Crystal record: LiCuZn2 (Immm)

LiCuZn2 was modelled from PdCuZn2 (Pmmn) by replacing Pd by Li.

r2SCAN: meta-GGA DFT (our DFT code), gave the structure
HSE06: hybrid DFT (our DFT code), relaxed for itself
PBEsol: plane-wave DFT (our DFT code), relaxed for itself

Computing times, on virtual CPUs of a shared AMD EPYC server
Method | k-points | One run
r2SCAN (our DFT code) | 9×7×8 | 59 s on 1 CPU
PBEsol (our DFT code) | 9×7×8 | 43 s on 1 CPU
r2SCAN+SOC (our DFT code) | 9×7×8 | 75 s on 2 CPUs
HSE06 (our DFT code) | 7×6×7 | 66 s on 4 CPUs
One run is the wall time to compute the 8-atom cell from scratch, at fixed geometry with those k-points, plus any analysis of its bands, orbitals and charges, which differs between methods.

To within 0.02 Å, the relaxed crystal has the higher symmetry I4/mmm. The relaxed crystal lies within 0.1 Å of the higher symmetry Fm-3m. In a test of crystals so near a higher symmetry, about one in twenty had stopped over 1 meV per atom short of its minimum. The resistivity is only the part that phonons cause in a perfect, ordered crystal, by the Boltzmann equation with harmonic phonons and no thermal expansion. In tests, half of 74 compounds measured 1.1 to 2 times r2SCAN's value, or 1.2 to 2.1 times PBEsol's, in part from their defects. A quarter measured more, carbides often several times as much, and a few about a third less than was computed. The mean over directions is the inverse of the mean conductivity, and is near a polycrystal's value. HSE06 tends to make a metal's bands too wide and its moments too large, so a GGA is often nearer to measurement.

The crystal is orthorhombic (Immm). Its 8-atom cell in extended XYZ format, in Å:
8
Lattice="4.1425 0 0 0 5.937 0 0 0 4.1446" pbc="T T T"
Cu 2.071 0 1.036
Cu 0 2.969 3.108
Zn 2.071 4.45 3.108
Zn 0 4.456 1.036
Zn 2.071 1.487 3.108
Zn 0 1.481 1.036
Li 2.071 2.969 1.036
Li 0 0 3.108

Method | Formation energy (eV/atom) | Volume per atom (Å³) | Resistivity from phonons at 300 K (mean over directions), in μΩ cm | Bulk modulus (GPa)
r2SCAN | −0.177 | 12.74 | 4.56 | n/a
HSE06 | −0.177 | 13.35 | n/a | 73
PBEsol | −0.178 | 12.56 | 4.47 | 89

It has no band gap in r2SCAN. It has none in HSE06 either. VdW-DF2 in the program VASP disagrees on the volume per atom, giving 14.85 Å³.

At 0 K, r2SCAN finds no imaginary vibration in a supercell of 256 atoms.